Relaxed structures: HfNbTi2O8

In HfNbTi2O8, one O atom in 16 (site 8 of 8) was replaced by N, F or P. All runs used one cell of 24 atoms, in which the atoms and the lattice relaxed.

HfNbTi2O8 (Pmm2), relaxed in r2SCAN:
{"group": "Pmm2", "cell": {"a": 3.896, "b": 3.905, "c": 9.829}, "sites": [["Hf", "1d", 0.5, 0.5, 0.4898], ["Nb", "1c", 0.5, 0, 0.7632], ["O", "1a", 0, 0, 0.207], ["O", "1a", 0, 0, 0.7996], ["O", "1b", 0, 0.5, 0.0377], ["O", "1b", 0, 0.5, 0.442], ["O", "1c", 0.5, 0, 0.5531], ["O", "1c", 0.5, 0, 0.9647], ["O", "1d", 0.5, 0.5, 0.2775], ["O", "1d", 0.5, 0.5, 0.7167], ["Ti", "1a", 0, 0, 0.0141], ["Ti", "1b", 0, 0.5, 0.2347]]}

HfNbTi2O8 (Pmm2), relaxed in PBEsol:
{"group": "Pmm2", "cell": {"a": 3.883, "b": 3.902, "c": 9.746}, "sites": [["Hf", "1b", 0, 0.5, 0.4894], ["Nb", "1a", 0, 0, 0.7637], ["O", "1a", 0, 0, 0.5532], ["O", "1a", 0, 0, 0.9666], ["O", "1b", 0, 0.5, 0.2754], ["O", "1b", 0, 0.5, 0.7178], ["O", "1c", 0.5, 0, 0.2102], ["O", "1c", 0.5, 0, 0.7994], ["O", "1d", 0.5, 0.5, 0.0341], ["O", "1d", 0.5, 0.5, 0.4416], ["Ti", "1c", 0.5, 0, 0.0161], ["Ti", "1d", 0.5, 0.5, 0.2324]]}

HfNbTi2O8 (Pmm2), relaxed in r2SCAN+D3(BJ):
{"group": "Pmm2", "cell": {"a": 3.89, "b": 3.899, "c": 9.783}, "sites": [["Hf", "1d", 0.5, 0.5, 0.4896], ["Nb", "1c", 0.5, 0, 0.7634], ["O", "1a", 0, 0, 0.208], ["O", "1a", 0, 0, 0.7995], ["O", "1b", 0, 0.5, 0.0366], ["O", "1b", 0, 0.5, 0.4422], ["O", "1c", 0.5, 0, 0.5528], ["O", "1c", 0.5, 0, 0.9655], ["O", "1d", 0.5, 0.5, 0.2766], ["O", "1d", 0.5, 0.5, 0.7171], ["Ti", "1a", 0, 0, 0.0144], ["Ti", "1b", 0, 0.5, 0.2344]]}

HfNbTi2O8 (Pmm2), relaxed in HSE06:
{"group": "Pmm2", "cell": {"a": 3.881, "b": 3.886, "c": 9.878}, "sites": [["Hf", "1c", 0.5, 0, 0.5097], ["Nb", "1a", 0, 0, 0.2364], ["O", "1a", 0, 0, 0.037], ["O", "1a", 0, 0, 0.4454], ["O", "1b", 0, 0.5, 0.1989], ["O", "1b", 0, 0.5, 0.7969], ["O", "1c", 0.5, 0, 0.2839], ["O", "1c", 0.5, 0, 0.721], ["O", "1d", 0.5, 0.5, 0.5599], ["O", "1d", 0.5, 0.5, 0.959], ["Ti", "1b", 0, 0.5, 0.9878], ["Ti", "1d", 0.5, 0.5, 0.764]]}

HfNbTi2O8 (Pmm2), relaxed in HISS:
{"group": "Pmm2", "cell": {"a": 3.863, "b": 3.873, "c": 9.873}, "sites": [["Hf", "1d", 0.5, 0.5, 0.5096], ["Nb", "1b", 0, 0.5, 0.2363], ["O", "1a", 0, 0, 0.1975], ["O", "1a", 0, 0, 0.7974], ["O", "1b", 0, 0.5, 0.0375], ["O", "1b", 0, 0.5, 0.4452], ["O", "1c", 0.5, 0, 0.5606], ["O", "1c", 0.5, 0, 0.9581], ["O", "1d", 0.5, 0.5, 0.2849], ["O", "1d", 0.5, 0.5, 0.7209], ["Ti", "1a", 0, 0, 0.9885], ["Ti", "1c", 0.5, 0, 0.7634]]}

N substituting for O (site 8 of 8) in HfNbTi2O8 (Pmm2), 1 in 16, relaxed in r2SCAN:
24
Lattice="-3.869 3.9152 0 3.869 3.9152 0 0 3.9152 -9.9125" pbc="T T T"
Ti 0 3.915 -9.794
Ti 0 7.83 -9.794
O -1.935 7.83 -9.536
O 1.935 7.83 -9.536
O 0 3.915 -7.925
O 0 7.83 -7.925
Ti 1.935 7.74 -7.531
Ti -1.935 7.92 -7.531
N 1.935 5.873 -7.188
O -1.935 5.873 -7.116
O -1.935 7.833 -5.514
O 1.935 7.827 -5.514
Hf -1.935 5.873 -5.101
Hf 1.935 5.873 -5.075
O 0.004 1.958 -4.404
O -0.004 5.873 -4.404
O -1.935 5.873 -2.783
O 1.935 5.873 -2.787
Nb 0.003 1.958 -2.344
Nb -0.003 5.873 -2.344
O 0 3.915 -1.987
O 0 7.83 -1.987
O -0.001 1.958 -0.371
O 0.001 5.873 -0.371

N substituting for O (site 8 of 8) in HfNbTi2O8 (Pmm2), 1 in 16, relaxed in PBEsol:
24
Lattice="-3.8596 3.9077 0 3.8596 3.9077 0 0 3.9077 -9.8653" pbc="T T T"
Ti 0 3.908 -9.746
Ti 0 7.815 -9.746
O -1.93 7.812 -9.498
O 1.93 7.818 -9.498
O 0 3.908 -7.88
O 0 7.815 -7.88
Ti 1.93 7.731 -7.497
Ti -1.93 7.9 -7.497
N 1.93 5.862 -7.162
O -1.93 5.862 -7.09
O -1.93 7.817 -5.489
O 1.93 7.814 -5.489
Hf -1.93 5.862 -5.075
Hf 1.93 5.862 -5.057
O 0.003 1.954 -4.383
O -0.003 5.862 -4.383
O -1.93 5.862 -2.767
O 1.93 5.862 -2.769
Nb 0.002 1.954 -2.33
Nb -0.002 5.862 -2.33
O 0 3.908 -1.98
O 0 7.815 -1.98
O 0 1.954 -0.361
O 0 5.862 -0.361

N substituting for O (site 8 of 8) in HfNbTi2O8 (Pmm2), 1 in 16, relaxed in r2SCAN+D3(BJ):
24
Lattice="-3.8631 3.9096 0 3.8631 3.9096 0 0 3.9096 -9.87" pbc="T T T"
Ti 0 3.91 -9.751
Ti 0 7.819 -9.751
O -1.932 7.818 -9.502
O 1.932 7.821 -9.502
O 0 3.91 -7.885
O 0 7.819 -7.885
Ti 1.932 7.731 -7.5
Ti -1.932 7.908 -7.5
N 1.932 5.864 -7.163
O -1.932 5.864 -7.094
O -1.932 7.822 -5.487
O 1.932 7.817 -5.487
Hf -1.932 5.864 -5.08
Hf 1.932 5.864 -5.055
O 0.004 1.955 -4.388
O -0.004 5.864 -4.388
O -1.932 5.864 -2.769
O 1.932 5.864 -2.771
Nb 0.003 1.955 -2.333
Nb -0.003 5.864 -2.333
O 0 3.91 -1.981
O 0 7.819 -1.981
O 0 1.955 -0.362
O 0 5.864 -0.362

N substituting for O (site 8 of 8) in HfNbTi2O8 (Pmm2), 1 in 16, relaxed in HSE06:
24
Lattice="-3.8525 3.8987 0 3.8525 3.8987 0 0 3.8987 -9.93" pbc="T T T"
Ti 0 3.899 -9.815
Ti 0 7.797 -9.815
O -1.926 7.802 -9.546
O 1.926 7.792 -9.546
O 0 3.899 -7.958
O 0 7.797 -7.958
Ti 1.926 7.702 -7.548
Ti -1.926 7.892 -7.548
N 1.926 5.848 -7.196
O -1.926 5.848 -7.122
O -1.926 7.801 -5.542
O 1.926 7.793 -5.542
Hf -1.926 5.848 -5.108
Hf 1.926 5.848 -5.08
O 0.005 1.949 -4.394
O -0.005 5.848 -4.394
O -1.926 5.848 -2.782
O 1.926 5.848 -2.788
Nb 0.003 1.949 -2.345
Nb -0.003 5.848 -2.345
O 0 3.899 -1.98
O 0 7.797 -1.98
O -0.004 1.949 -0.379
O 0.004 5.848 -0.379

N substituting for O (site 8 of 8) in HfNbTi2O8 (Pmm2), 1 in 16, relaxed in HISS:
24
Lattice="-3.8406 3.883 0 3.8406 3.883 0 0 3.883 -9.9106" pbc="T T T"
Ti 0 3.883 -9.797
Ti 0 7.766 -9.797
O -1.92 7.775 -9.524
O 1.92 7.757 -9.524
O 0 3.883 -7.946
O 0 7.766 -7.946
Ti 1.92 7.669 -7.534
Ti -1.92 7.863 -7.534
N 1.92 5.825 -7.178
O -1.92 5.824 -7.109
O -1.92 7.77 -5.534
O 1.92 7.762 -5.534
Hf -1.92 5.824 -5.097
Hf 1.92 5.824 -5.07
O 0.005 1.941 -4.383
O -0.005 5.824 -4.383
O -1.92 5.824 -2.78
O 1.92 5.825 -2.784
Nb 0.003 1.941 -2.343
Nb -0.003 5.824 -2.343
O 0 3.883 -1.97
O 0 7.766 -1.97
O -0.006 1.941 -0.379
O 0.006 5.824 -0.379

F substituting for O (site 8 of 8) in HfNbTi2O8 (Pmm2), 1 in 16, relaxed in r2SCAN:
24
Lattice="-3.927 3.9009 0 3.927 3.9009 0 0 3.9009 -9.7224" pbc="T T T"
Ti 0 3.901 -9.514
O -1.964 7.793 -9.47
Ti 0 7.802 -9.514
O 1.964 7.811 -9.47
O 0 3.901 -7.594
O 0 7.802 -7.594
Ti -1.964 7.677 -7.546
Ti 1.964 7.926 -7.546
O -1.964 5.851 -7.081
F 1.964 5.851 -7.113
O -1.964 7.827 -5.442
O 1.964 7.777 -5.442
Hf -1.964 5.851 -4.944
Hf 1.964 5.851 -4.869
O 0.01 1.95 -4.342
O -0.01 5.851 -4.342
O 1.964 5.851 -2.759
O -1.964 5.851 -2.748
Nb 0.014 1.95 -2.262
Nb -0.014 5.851 -2.262
O 0 3.901 -1.97
O 0 7.802 -1.97
O 0.015 1.95 -0.298
O -0.015 5.851 -0.298

F substituting for O (site 8 of 8) in HfNbTi2O8 (Pmm2), 1 in 16, relaxed in PBEsol:
24
Lattice="-3.9135 3.8962 0 3.9135 3.8962 0 0 3.8962 -9.672" pbc="T T T"
Ti 0 3.896 -9.469
Ti 0 7.792 -9.469
O -1.957 7.788 -9.428
O 1.957 7.797 -9.428
O 0 3.896 -7.554
O 0 7.792 -7.554
Ti -1.957 7.668 -7.509
Ti 1.957 7.917 -7.509
O -1.957 5.844 -7.053
F 1.957 5.844 -7.077
O -1.957 7.817 -5.419
O 1.957 7.768 -5.419
Hf -1.957 5.844 -4.92
Hf 1.957 5.844 -4.844
O 0.01 1.948 -4.318
O -0.01 5.844 -4.318
O -1.957 5.844 -2.728
O 1.957 5.844 -2.736
Nb 0.014 1.948 -2.243
Nb -0.014 5.844 -2.243
O 0 3.896 -1.963
O 0 7.792 -1.963
O 0.014 1.948 -0.286
O -0.014 5.844 -0.286

F substituting for O (site 8 of 8) in HfNbTi2O8 (Pmm2), 1 in 16, relaxed in r2SCAN+D3(BJ):
24
Lattice="-3.9177 3.8989 0 3.9177 3.8989 0 0 3.8989 -9.6781" pbc="T T T"
Ti 0 3.899 -9.476
Ti 0 7.798 -9.476
O -1.959 7.791 -9.432
O 1.959 7.804 -9.432
O 0 3.899 -7.556
O 0 7.798 -7.556
Ti -1.959 7.674 -7.509
Ti 1.959 7.921 -7.509
O -1.959 5.848 -7.055
F 1.959 5.848 -7.086
O -1.959 7.822 -5.416
O 1.959 7.773 -5.416
Hf -1.959 5.848 -4.923
Hf 1.959 5.848 -4.85
O 0.01 1.949 -4.326
O -0.01 5.848 -4.326
O -1.959 5.848 -2.731
O 1.959 5.848 -2.741
Nb 0.014 1.949 -2.247
Nb -0.014 5.848 -2.247
O 0 3.899 -1.965
O 0 7.798 -1.965
O 0.013 1.949 -0.287
O -0.013 5.848 -0.287

F substituting for O (site 8 of 8) in HfNbTi2O8 (Pmm2), 1 in 16, relaxed in HSE06:
24
Lattice="-3.9033 3.8896 0 3.9033 3.8896 0 0 3.8896 -9.7262" pbc="T T T"
Ti 0 3.89 -9.515
O -1.952 7.766 -9.486
Ti 0 7.779 -9.515
O 1.952 7.792 -9.486
O 0 3.89 -7.593
Ti -1.952 7.651 -7.562
O 0 7.779 -7.593
Ti 1.952 7.907 -7.562
O -1.952 5.834 -7.092
F 1.952 5.834 -7.125
O -1.952 7.805 -5.458
O 1.952 7.754 -5.458
Hf -1.952 5.834 -4.947
Hf 1.952 5.834 -4.869
O 0.011 1.945 -4.323
O -0.011 5.834 -4.323
O 1.952 5.834 -2.756
O -1.952 5.834 -2.743
Nb 0.015 1.945 -2.252
Nb -0.015 5.834 -2.252
O 0 3.89 -1.967
O 0 7.779 -1.967
O 0.015 1.945 -0.299
O -0.015 5.834 -0.299

F substituting for O (site 8 of 8) in HfNbTi2O8 (Pmm2), 1 in 16, relaxed in HISS:
24
Lattice="-3.8915 3.8766 0 3.8915 3.8766 0 0 3.8766 -9.6973" pbc="T T T"
Ti 0 3.877 -9.485
O -1.946 7.743 -9.462
Ti 0 7.753 -9.485
O 1.946 7.764 -9.462
O 0 3.877 -7.566
O 0 7.753 -7.566
Ti -1.946 7.626 -7.544
Ti 1.946 7.88 -7.544
O -1.946 5.815 -7.072
F 1.946 5.815 -7.111
O 1.946 7.727 -5.443
O -1.946 7.779 -5.443
Hf -1.946 5.815 -4.934
Hf 1.946 5.815 -4.856
O 0.011 1.938 -4.306
O -0.011 5.815 -4.306
O -1.946 5.815 -2.732
O 1.946 5.815 -2.746
Nb 0.014 1.938 -2.245
Nb -0.014 5.815 -2.245
O 0 3.877 -1.959
O 0 7.753 -1.959
O 0.012 1.938 -0.296
O -0.012 5.815 -0.296

P substituting for O (site 8 of 8) in HfNbTi2O8 (Pmm2), 1 in 16, relaxed in r2SCAN:
24
Lattice="-3.8403 3.8999 0.201 3.8392 3.8992 -0.0993 0.389 3.7748 -10.1365" pbc="T T T"
Ti 0.487 7.675 -10.003
Ti -3.357 7.712 -9.866
O 2.385 7.84 -9.756
O -1.457 7.541 -9.598
O 0.577 4.122 -8.218
O 0.589 7.352 -8.17
Ti 2.398 7.792 -7.745
Ti -1.464 7.561 -7.6
O -1.255 5.725 -7.028
P -0.494 9.612 -7.049
O 1.662 3.766 -5.765
O 1.746 7.632 -5.708
Hf -2.136 5.697 -5.073
Hf 1.816 5.685 -5.126
O 3.712 5.487 -4.406
O -0.141 5.689 -4.391
O 1.845 5.97 -2.896
O -1.998 6.009 -2.788
Nb -0.042 2.056 -2.372
Nb -0.074 5.953 -2.356
O -0.054 3.973 -1.982
O -0.025 7.857 -1.888
O 0.158 1.981 -0.42
O -0.043 5.872 -0.346

P substituting for O (site 8 of 8) in HfNbTi2O8 (Pmm2), 1 in 16, relaxed in PBEsol:
24
Lattice="-3.8305 3.8925 0.1996 3.8289 3.891 -0.093 0.3802 3.7597 -10.0628" pbc="T T T"
Ti 0.476 7.656 -9.921
Ti -3.358 7.683 -9.788
O 2.367 7.808 -9.681
O -1.465 7.528 -9.528
O 0.563 4.113 -8.143
O 0.573 7.329 -8.091
Ti 2.388 7.767 -7.676
Ti -1.465 7.546 -7.534
O -1.259 5.708 -6.987
P -0.467 9.588 -6.995
O 1.654 3.751 -5.733
O 1.743 7.609 -5.671
Hf 1.814 5.666 -5.092
Hf -2.138 5.678 -5.037
O 3.698 5.435 -4.369
O -0.14 5.665 -4.364
O 1.838 5.971 -2.877
O -2 6.008 -2.773
Nb -0.047 2.06 -2.349
Nb -0.078 5.947 -2.341
O -0.059 3.972 -1.971
O -0.033 7.843 -1.868
O 0.149 1.976 -0.407
O -0.039 5.86 -0.332

P substituting for O (site 8 of 8) in HfNbTi2O8 (Pmm2), 1 in 16, relaxed in r2SCAN+D3(BJ):
24
Lattice="-3.8303 3.8919 0.2038 3.8291 3.8907 -0.0935 0.3856 3.755 -10.0902" pbc="T T T"
Ti 0.483 7.649 -9.95
Ti -3.35 7.685 -9.813
O 2.377 7.821 -9.707
O -1.455 7.507 -9.551
O 0.576 4.118 -8.174
O 0.588 7.312 -8.122
Ti 2.393 7.766 -7.7
Ti -1.458 7.535 -7.557
O -1.243 5.703 -6.991
P -0.476 9.582 -7.013
O 1.65 3.745 -5.742
O 1.742 7.603 -5.679
Hf 1.81 5.66 -5.105
Hf -2.137 5.672 -5.046
O 3.696 5.44 -4.38
O -0.143 5.662 -4.37
O 1.836 5.969 -2.878
O -2 6.012 -2.777
Nb -0.048 2.057 -2.359
Nb -0.08 5.946 -2.343
O -0.062 3.971 -1.969
O -0.031 7.843 -1.868
O 0.17 1.978 -0.414
O -0.047 5.861 -0.332

P substituting for O (site 8 of 8) in HfNbTi2O8 (Pmm2), 1 in 16, relaxed in HSE06:
24
Lattice="-3.8303 3.8886 0.1896 3.8293 3.8886 -0.107 0.383 3.7891 -10.1483" pbc="T T T"
Ti 0.479 7.676 -10.025
Ti -3.355 7.713 -9.892
O 2.372 7.824 -9.77
O -1.461 7.558 -9.615
O 0.567 4.123 -8.239
O 0.579 7.363 -8.201
Ti 2.38 7.796 -7.772
Ti -1.472 7.564 -7.629
O -1.259 5.735 -7.053
P -0.498 9.612 -7.077
O 1.666 3.785 -5.787
O 1.738 7.64 -5.744
Hf -2.129 5.71 -5.095
Hf 1.815 5.702 -5.143
O 3.705 5.532 -4.418
O -0.141 5.708 -4.398
O 1.842 5.933 -2.9
O -1.99 5.957 -2.779
Nb -0.042 2.032 -2.372
Nb -0.072 5.914 -2.367
O -0.048 3.949 -1.982
O -0.031 7.823 -1.901
O 0.143 1.971 -0.421
O -0.027 5.85 -0.361

P substituting for O (site 8 of 8) in HfNbTi2O8 (Pmm2), 1 in 16, relaxed in HISS:
24
Lattice="-3.8163 3.8775 0.1861 3.8142 3.877 -0.1134 0.3855 3.7908 -10.1375" pbc="T T T"
Ti 0.472 7.663 -10.024
Ti -3.347 7.708 -9.884
O 2.369 7.81 -9.762
O -1.449 7.553 -9.608
O 0.57 4.112 -8.236
O 0.578 7.363 -8.204
Ti 2.375 7.789 -7.777
Ti -1.456 7.551 -7.632
P -0.506 9.599 -7.077
O -1.246 5.731 -7.048
O 1.672 3.788 -5.789
O 1.731 7.634 -5.753
Hf -2.118 5.708 -5.098
Hf 1.804 5.7 -5.148
O 3.692 5.557 -4.421
O -0.142 5.707 -4.394
O 1.834 5.904 -2.895
O -1.979 5.921 -2.771
Nb -0.04 2.008 -2.37
Nb -0.07 5.884 -2.365
O -0.043 3.927 -1.975
O -0.032 7.796 -1.908
O 0.136 1.963 -0.418
O -0.025 5.832 -0.367
